Relaxed structures: C5H5NTe3

In C5H5NTe3, every Te atom was replaced by S or Se. Each began in the structure of C5H5NTe3, and the atoms and the lattice relaxed within its symmetry.

C5H5NTe3 (P-1), relaxed in rVV10:
{"group": "P-1", "cell": {"a": 4.518, "b": 7.248, "c": 13.585, "alpha": 99.22, "beta": 98.06, "gamma": 101.64}, "sites": [["C", "2i", 0.0661, 0.2846, 0.8398], ["C", "2i", 0.1218, 0.1178, 0.8856], ["C", "2i", 0.1563, 0.721, 0.2403], ["C", "2i", 0.1895, 0.5438, 0.2734], ["C", "2i", 0.4412, 0.5384, 0.3489], ["H", "2i", 0.0192, 0.3024, 0.4997], ["H", "2i", 0.0203, 0.0184, 0.1604], ["H", "2i", 0.0692, 0.1325, 0.963], ["H", "2i", 0.3151, 0.8582, 0.2758], ["H", "2i", 0.3642, 0.1093, 0.8918], ["N", "2i", 0.0196, 0.6217, 0.7714], ["Te", "2i", 0.3062, 0.5718, 0.8926], ["Te", "2i", 0.3097, 0.2024, 0.5507], ["Te", "2i", 0.4082, 0.7088, 0.6402]]}

C5H5NS3 (P-1), relaxed in rVV10:
{"group": "P-1", "cell": {"a": 6.264, "b": 6.534, "c": 9.105, "alpha": 74.89, "beta": 80.41, "gamma": 87.64}, "sites": [["C", "2i", 0.0181, 0.4061, 0.2704], ["C", "2i", 0.0289, 0.7884, 0.7624], ["C", "2i", 0.1899, 0.4374, 0.355], ["C", "2i", 0.1928, 0.7641, 0.8492], ["C", "2i", 0.2864, 0.9225, 0.9126], ["H", "2i", 0.0534, 0.0611, 0.2737], ["H", "2i", 0.2114, 0.0773, 0.8728], ["H", "2i", 0.257, 0.8743, 0.0396], ["H", "2i", 0.4522, 0.2922, 0.5092], ["H", "2i", 0.4624, 0.9383, 0.8742], ["N", "2i", 0.1038, 0.4269, 0.7861], ["S", "2i", 0.2689, 0.6773, 0.3558], ["S", "2i", 0.2768, 0.5032, 0.8799], ["S", "2i", 0.301, 0.2007, 0.4511]]}

C5H5NS3 (P-1), relaxed in r2SCAN+D3(BJ):
{"group": "P-1", "cell": {"a": 6.286, "b": 6.54, "c": 9.099, "alpha": 75.65, "beta": 80.16, "gamma": 87.75}, "sites": [["C", "2i", 0.0233, 0.4049, 0.2706], ["C", "2i", 0.0262, 0.7893, 0.7598], ["C", "2i", 0.188, 0.7648, 0.8465], ["C", "2i", 0.1928, 0.4369, 0.3553], ["C", "2i", 0.2843, 0.923, 0.9081], ["H", "2i", 0.052, 0.0609, 0.2775], ["H", "2i", 0.2166, 0.0776, 0.865], ["H", "2i", 0.2496, 0.8814, 0.0339], ["H", "2i", 0.4509, 0.2948, 0.5075], ["H", "2i", 0.4594, 0.9311, 0.8732], ["N", "2i", 0.0938, 0.4296, 0.7873], ["S", "2i", 0.2645, 0.5057, 0.8791], ["S", "2i", 0.2702, 0.6738, 0.3582], ["S", "2i", 0.3031, 0.2041, 0.4486]]}

C5H5NSe3 (P-1), relaxed in r2SCAN+D3(BJ):
{"group": "P-1", "cell": {"a": 3.964, "b": 6.732, "c": 14.571, "alpha": 82.53, "beta": 85.16, "gamma": 76.75}, "sites": [["C", "2i", 0.0039, 0.3026, 0.2527], ["C", "2i", 0.0941, 0.4779, 0.7657], ["C", "2i", 0.1624, 0.1943, 0.338], ["C", "2i", 0.2468, 0.4075, 0.8473], ["C", "2i", 0.392, 0.1917, 0.8843], ["H", "2i", 0.0593, 0.372, 0.7191], ["H", "2i", 0.3004, 0.1582, 0.9563], ["H", "2i", 0.3185, 0.088, 0.8419], ["H", "2i", 0.3248, 0.8406, 0.1183], ["H", "2i", 0.431, 0.2035, 0.4879], ["N", "2i", 0.0583, 0.8083, 0.81], ["Se", "2i", 0.2228, 0.9222, 0.368], ["Se", "2i", 0.2589, 0.6374, 0.9053], ["Se", "2i", 0.2853, 0.3678, 0.414]]}

C5H5NSe3 (P-1), held on the lattice of C5H5NTe3, relaxed in rVV10:
{"group": "P-1", "cell": {"a": 4.51, "b": 7.256, "c": 13.529, "alpha": 99.55, "beta": 96.74, "gamma": 101.85}, "sites": [["C", "2i", 0.0462, 0.1197, 0.886], ["C", "2i", 0.0552, 0.7237, 0.158], ["C", "2i", 0.281, 0.7389, 0.2375], ["C", "2i", 0.3169, 0.5596, 0.2648], ["C", "2i", 0.4501, 0.4543, 0.6528], ["H", "2i", 0.0092, 0.2976, 0.5093], ["H", "2i", 0.0219, 0.1341, 0.9667], ["H", "2i", 0.0879, 0.0217, 0.1556], ["H", "2i", 0.2897, 0.1248, 0.8814], ["H", "2i", 0.4164, 0.8793, 0.2779], ["N", "2i", 0.1284, 0.3975, 0.2115], ["Se", "2i", 0.1298, 0.5421, 0.8863], ["Se", "2i", 0.2067, 0.2102, 0.5785], ["Se", "2i", 0.3959, 0.6816, 0.6243]]}

C5H5NSe3 (P-1), held on the lattice of C5H5NTe3, relaxed in r2SCAN+D3(BJ):
{"group": "P-1", "cell": {"a": 4.455, "b": 7.214, "c": 13.536, "alpha": 98.52, "beta": 96.56, "gamma": 102.04}, "sites": [["C", "2i", 0.0356, 0.8919, 0.1045], ["C", "2i", 0.113, 0.7345, 0.1541], ["C", "2i", 0.3372, 0.7471, 0.2333], ["C", "2i", 0.3488, 0.5676, 0.2653], ["C", "2i", 0.4251, 0.4514, 0.6514], ["H", "2i", 0.0191, 0.6978, 0.489], ["H", "2i", 0.113, 0.8858, 0.0306], ["H", "2i", 0.1463, 0.0318, 0.151], ["H", "2i", 0.2146, 0.1197, 0.9081], ["H", "2i", 0.4865, 0.8845, 0.2696], ["N", "2i", 0.1447, 0.4109, 0.2165], ["Se", "2i", 0.0973, 0.5244, 0.8816], ["Se", "2i", 0.1652, 0.2152, 0.5842], ["Se", "2i", 0.4033, 0.6801, 0.6191]]}
